Relaxed structures: TiTa3Nb2C3

One point defect at a time was put into TiTa3Nb2C3: C vacancy (next to 1 Nb and 5 Ta); Ta vacancy (site 3 of 3). The perfect cell has 27 atoms. Its lattice was held, and the atoms relaxed.

TiTa3Nb2C3 (Cm), relaxed in PBEsol (VASP):
{"group": "Cm", "cell": {"a": 10.88, "b": 3.12, "c": 7.448, "beta": 106.01}, "sites": [["C", "2a", 0.0007, 0, 0.0002], ["C", "2a", 0.1673, 0.5, 0.3321], ["C", "2a", 0.3346, 0, 0.6649], ["Nb", "2a", 0.0216, 0, 0.2951], ["Nb", "2a", 0.3539, 0, 0.9629], ["Ta", "2a", 0.1891, 0.5, 0.6297], ["Ta", "2a", 0.3103, 0, 0.3681], ["Ta", "2a", 0.4807, 0.5, 0.7071], ["Ti", "2a", 0.1418, 0.5, 0.0399]]}

A neutral C vacancy (next to 1 Nb and 5 Ta) in TiTa3Nb2C3 (Cm), 27-atom cell, relaxed in r2SCAN (VASP):
26
Lattice="5.5534 -4.6858 -0.0708 5.5534 4.6858 -0.0708 -1.8175 0 7.176" pbc="T T T"
C 5.557 -1.562 -0.064
Ti 7.033 3.124 0.143
Ti 7.037 -3.117 0.167
Ti 7.037 -0.007 0.167
Nb 5.291 -1.562 2.099
Nb -0.269 -0.004 2.139
Nb 5.285 1.566 2.068
C 6.816 -0.005 2.309
C 1.264 -1.562 2.36
Ta 8.327 -1.562 2.449
C 1.263 1.567 2.38
Ta 8.31 1.55 2.504
Ta 2.756 0.012 2.575
Ta 0.968 -1.562 4.524
Ta 6.478 0.034 4.478
Ta 0.925 1.528 4.549
C 2.502 -3.128 4.722
C 2.502 0.004 4.722
Ta 9.628 0.044 4.887
Ta 4.031 -1.562 4.98
Ta 4.075 1.518 4.957
Nb 2.205 -3.136 6.886
Nb 2.205 0.012 6.886
Nb 2.179 3.124 6.91
C 3.738 1.57 7.088
C 3.738 4.677 7.088

A neutral C vacancy (next to 1 Nb and 5 Ta) in TiTa3Nb2C3 (Cm), 27-atom cell, relaxed in PBEsol (VASP):
26
Lattice="5.4382 -4.6795 -0.14 5.4382 4.6795 -0.14 -1.8688 0 7.2095" pbc="T T T"
C 5.456 -1.56 -0.118
Ti 6.922 -3.11 0.141
Ti 6.922 -0.01 0.141
Ti 6.896 3.12 0.079
Nb 5.111 1.569 1.943
Nb 5.142 -1.56 2.009
Nb -0.328 -0.009 2.083
C 6.639 -0.001 2.232
C 6.633 3.12 2.186
C 1.201 1.561 2.372
Ta 8.121 1.554 2.442
Ta 8.146 -1.56 2.546
Ta 2.683 0.005 2.582
Ta 6.27 0.055 4.37
Ta 0.863 -1.56 4.468
Ta 0.832 1.505 4.51
C 2.389 -3.104 4.704
C 2.389 -0.016 4.704
Ta 9.371 0.055 4.803
Ta 3.933 1.504 4.943
Ta 3.91 -1.56 4.98
Nb 2.046 3.12 6.716
Nb 2.065 -3.124 6.834
Nb 2.065 0.005 6.834
C 3.578 1.559 7.045
C -1.86 0 7.185

A neutral Ta vacancy (site 3 of 3) in TiTa3Nb2C3 (Cm), 27-atom cell, relaxed in r2SCAN (VASP):
26
Lattice="5.5534 -4.6858 -0.0708 5.5534 4.6858 -0.0708 -1.8175 0 7.176" pbc="T T T"
C 5.585 -1.562 -0.05
Ti 7.059 3.124 0.149
Ti 7.024 -3.153 0.183
Ti 7.024 0.029 0.183
Nb 5.33 -1.562 2.098
Nb -0.304 -0.041 2.134
Nb 5.25 1.603 2.063
C 6.74 0.081 2.282
C 1.277 -1.562 2.37
C 1.187 1.481 2.352
Ta 8.3 1.538 2.479
Ta 2.746 0.024 2.55
Ta 6.569 -0.04 4.413
Ta 0.984 -1.562 4.526
Ta 1.015 1.602 4.483
C 2.519 -3.133 4.708
C 2.519 0.009 4.708
C 2.509 3.124 4.79
Ta 9.585 -0.03 4.888
Ta 4.028 -1.562 5.001
Ta 4.031 1.592 4.959
Nb 2.18 -3.134 6.897
Nb 2.18 0.01 6.897
Nb 2.22 3.124 6.924
C 3.752 1.559 7.091
C -1.801 0.003 7.161

A neutral Ta vacancy (site 3 of 3) in TiTa3Nb2C3 (Cm), 27-atom cell, relaxed in PBEsol (VASP):
26
Lattice="5.4382 -4.6795 -0.14 5.4382 4.6795 -0.14 -1.8688 0 7.2095" pbc="T T T"
C 5.465 -1.56 -0.111
Ti 6.889 -3.14 0.137
Ti 6.889 0.02 0.137
Ti 6.907 3.12 0.097
Nb 5.18 -1.56 2.007
Nb 5.092 1.608 1.971
Nb -0.346 -0.048 2.111
C 6.579 0.078 2.197
C 1.141 1.482 2.337
C 1.206 -1.56 2.356
Ta 8.113 1.544 2.414
Ta 2.675 0.016 2.554
Ta 6.361 -0.039 4.306
Ta 0.923 1.599 4.446
Ta 0.907 -1.56 4.495
C 2.414 -3.131 4.692
C 2.414 0.012 4.692
C 2.402 3.12 4.736
Ta 9.339 -0.035 4.808
Ta 3.901 1.595 4.948
Ta 3.901 -1.56 4.99
Nb 2.043 -3.13 6.848
Nb 2.043 0.01 6.848
Nb 2.064 3.12 6.867
C 3.582 1.555 7.062
C -1.856 0.005 7.202
